Relaxed structures: Ag2ClBr

In Ag2ClBr, a fraction x of the Br atoms was replaced by I. Every composition used one cell of 8 atoms with 2 of these sites, and the atoms and the lattice relaxed.

Ag2ClBr (I-42d), relaxed in PBEsol (VASP):
{"group": "I-42d", "cell": {"a": 5.999, "c": 12.05}, "sites": [["Ag", "8d", 0.2351, 0.75, 0.625], ["Br", "4a", 0, 0, 0], ["Cl", "4b", 0, 0, 0.5]]}

Ag2ClBr (I-42d), relaxed in optPBE-vdW (VASP):
{"group": "I-42d", "cell": {"a": 6.157, "c": 12.537}, "sites": [["Ag", "8d", 0.2351, 0.75, 0.625], ["Br", "4a", 0, 0, 0], ["Cl", "4b", 0, 0, 0.5]]}

Ag2ClBr (I-42d), relaxed in HSE12s (VASP):
{"group": "I-42d", "cell": {"a": 6.149, "c": 12.458}, "sites": [["Ag", "8d", 0.2362, 0.75, 0.625], ["Br", "4a", 0, 0, 0], ["Cl", "4b", 0, 0, 0.5]]}

Ag4Cl2IBr (I-4), relaxed in optPBE-vdW (VASP):
{"group": "I-4", "cell": {"a": 6.24, "c": 12.675}, "sites": [["Ag", "8g", 0.2286, 0.7434, 0.622], ["Br", "2a", 0, 0, 0], ["Cl", "2b", 0, 0, 0.5], ["Cl", "2d", 0, 0.5, 0.75], ["I", "2c", 0, 0.5, 0.25]]}

Ag4Cl2IBr (I-4), relaxed in r2SCAN (VASP):
{"group": "I-4", "cell": {"a": 6.144, "c": 12.558}, "sites": [["Ag", "8g", 0.2275, 0.743, 0.6218], ["Br", "2a", 0, 0, 0], ["Cl", "2b", 0, 0, 0.5], ["Cl", "2d", 0, 0.5, 0.75], ["I", "2c", 0, 0.5, 0.25]]}

Ag4Cl2IBr (I-4), relaxed in HSE12s (VASP):
{"group": "I-4", "cell": {"a": 6.228, "c": 12.632}, "sites": [["Ag", "8g", 0.2295, 0.7433, 0.622], ["Br", "2a", 0, 0, 0], ["Cl", "2b", 0, 0, 0.5], ["Cl", "2d", 0, 0.5, 0.75], ["I", "2c", 0, 0.5, 0.25]]}

Ag4Cl2IBr (I-4), relaxed in PBEsol+D3(BJ) (SIESTA) (doubtful: it relaxed to a cell whose proportions differ from the given one's by over 8%):
{"group": "I-4", "cell": {"a": 5.816, "c": 13.064}, "sites": [["Ag", "8g", 0.2222, 0.7399, 0.6211], ["Br", "2a", 0, 0, 0], ["Cl", "2b", 0, 0, 0.5], ["Cl", "2d", 0, 0.5, 0.75], ["I", "2c", 0, 0.5, 0.25]]}

Ag2ClI (I-42d), relaxed in optPBE-vdW (VASP):
{"group": "I-42d", "cell": {"a": 6.273, "c": 13.023}, "sites": [["Ag", "8d", 0.2217, 0.75, 0.625], ["Cl", "4b", 0, 0, 0.5], ["I", "4a", 0, 0, 0]]}

Ag2ClI (I-42d), relaxed in r2SCAN (VASP):
{"group": "I-42d", "cell": {"a": 6.184, "c": 12.883}, "sites": [["Ag", "8d", 0.2203, 0.75, 0.625], ["Cl", "4b", 0, 0, 0.5], ["I", "4a", 0, 0, 0]]}

Ag2ClI (I-42d), relaxed in PBEsol+D3(BJ) (SIESTA) (doubtful: it relaxed to a cell whose proportions differ from the given one's by over 8%):
{"group": "I-42d", "cell": {"a": 5.862, "c": 13.334}, "sites": [["Ag", "8d", 0.2123, 0.75, 0.625], ["Cl", "4b", 0, 0, 0.5], ["I", "4a", 0, 0, 0]]}
